Relaxed structures: Sn4S7Se

The amount of As in Sn4S7Se was varied, by putting it in place of one S atom (site 3 of 7) in cells of 24 and 12 atoms. In each cell the atoms and the lattice relaxed.

Sn4S7Se (Cm), relaxed in r2SCAN+D3(BJ) (VASP):
{"group": "Cm", "cell": {"a": 24.818, "b": 3.682, "c": 6.369, "beta": 104.86}, "sites": [["S", "2a", 0.0001, 0, 0.9999], ["S", "2a", 0.0005, 0.5, 0.5003], ["S", "2a", 0.1259, 0, 0.4598], ["S", "2a", 0.126, 0.5, 0.9595], ["S", "2a", 0.2472, 0.5, 0.7468], ["S", "2a", 0.2473, 0, 0.2481], ["S", "2a", 0.3789, 0.5, 0.5443], ["Se", "2a", 0.3722, 0, 0.0392], ["Sn", "2a", 0.1864, 0.5, 0.3533], ["Sn", "2a", 0.1866, 0, 0.8537], ["Sn", "2a", 0.4393, 0, 0.7707], ["Sn", "2a", 0.4397, 0.5, 0.2743]]}

Sn4S7Se (Cm), relaxed in rev-vdW-DF2 (VASP):
{"group": "Cm", "cell": {"a": 24.558, "b": 3.71, "c": 6.417, "beta": 105.13}, "sites": [["S", "2a", 0.1227, 0, 0.4571], ["S", "2a", 0.2511, 0.5, 0.7506], ["S", "2a", 0.2511, 0, 0.2521], ["S", "2a", 0.3757, 0, 0.0426], ["S", "2a", 0.3758, 0.5, 0.5422], ["S", "2a", 0.4978, 0, 0.4973], ["S", "2a", 0.4981, 0.5, 0.9981], ["Se", "2a", 0.1296, 0.5, 0.962], ["Sn", "2a", 0.0602, 0, 0.7252], ["Sn", "2a", 0.0607, 0.5, 0.2289], ["Sn", "2a", 0.3135, 0.5, 0.1468], ["Sn", "2a", 0.3137, 0, 0.6473]]}

As substituting for S (site 3 of 7) in Sn4S7Se (Cm), 7.14% As, spin-polarized, relaxed in r2SCAN+D3(BJ) (VASP):
24
Lattice="1.5897 -3.6832 -6.1848 -1.5859 -3.6817 6.1849 -10.8197 1.8478 -6.099" pbc="T T T"
S -10.019 -3.667 -9.196
S -10.019 -0.002 -9.194
S -4.284 -3.678 -7.694
S -7.402 -1.851 -7.409
S 1.581 -3.687 -6.178
Sn -6.23 -3.677 -6.019
S -1.77 -3.681 -4.842
S -5.069 -1.844 -4.636
S -8.185 -3.678 -4.35
S -8.137 0.003 -4.29
Sn -7.014 -5.493 -2.912
Sn -7.016 -1.863 -2.91
Sn -0.884 -3.682 -2.436
Se -2.709 -5.537 -1.805
Se -2.716 -1.83 -1.808
As -5.623 -3.678 -1.446
S -8.991 -1.821 -1.223
S -0.016 -3.678 -0.006
Sn -7.838 -3.676 0.168
Sn -1.688 -5.525 0.676
Sn -1.697 -1.84 0.674
S -3.353 -3.685 1.352
S -6.656 -1.827 1.548
Sn -2.439 -3.682 3.754

As substituting for S (site 3 of 7) in Sn4S7Se (Cm), 7.14% As, spin-polarized, relaxed in rev-vdW-DF2 (VASP):
24
Lattice="1.568 -3.707 -6.2887 -1.587 -3.728 6.2963 -10.4016 1.8384 -6.1192" pbc="T T T"
S -8.828 -1.87 -12.388
S -9.607 -3.718 -9.253
S -9.594 -0.032 -9.262
S -7.109 -1.873 -7.475
Sn -5.961 -3.738 -6.079
S -1.802 -3.707 -4.903
S -4.749 -1.91 -4.681
S -7.909 -3.732 -4.363
S -7.827 -0.018 -4.304
Sn -6.714 -5.564 -2.912
Sn -6.682 -1.903 -2.928
Sn -0.911 -3.709 -2.462
Se -2.785 -5.571 -1.807
Se -2.767 -1.839 -1.817
S -5.554 -0.015 -1.482
As -5.303 -3.73 -1.418
S -8.67 -1.891 -1.188
S -0.016 -3.715 0.002
Sn -7.493 -3.753 0.257
Sn -1.713 -5.576 0.71
Sn -1.705 -1.858 0.705
S -3.384 -3.716 1.402
S -6.332 -1.859 1.624
Sn -2.423 -3.726 3.833

As substituting for S (site 3 of 7) in Sn4S7Se (Cm), 14.3% As, relaxed in r2SCAN+D3(BJ) (VASP):
12
Lattice="0.0008 -3.6784 -0.0001 1.4396 -0.0002 -6.4044 10.2492 1.8383 6.4068" pbc="T T T"
S 3.997 -1.84 -4.577
Sn 5.184 -0.001 -3.223
As 6.57 -1.838 -1.721
Se 8.775 -0.002 -1.734
S 3.294 0 -1.352
Sn 4.466 -1.839 0.048
S 11.617 -1.84 0.042
Sn 10.006 -0.001 0.825
S 5.608 0 1.409
S 8.372 -1.84 1.479
S 10.895 0 3.275
Sn 9.247 -1.84 3.944

As substituting for S (site 3 of 7) in Sn4S7Se (Cm), 14.3% As, relaxed in rev-vdW-DF2 (VASP) (doubtful: this method may have relaxed the cell to another structure than the given one):
12
Lattice="0 -3.7127 -0.0002 1.3876 0.0001 -6.6016 10.1015 1.8578 6.6541" pbc="T T T"
S 1.36 -0.001 -6.467
S 3.859 -1.855 -4.774
Sn 5.066 0.001 -3.455
S 0.674 -1.857 -3.142
As 6.537 -1.856 -1.87
Se 8.388 0.001 -1.651
S 3.229 0.002 -1.392
Sn 4.409 -1.855 -0.003
Sn 9.896 0.001 1.065
S 5.595 0.001 1.339
S 8.208 -1.855 1.613
Sn 9.09 -1.856 4.171
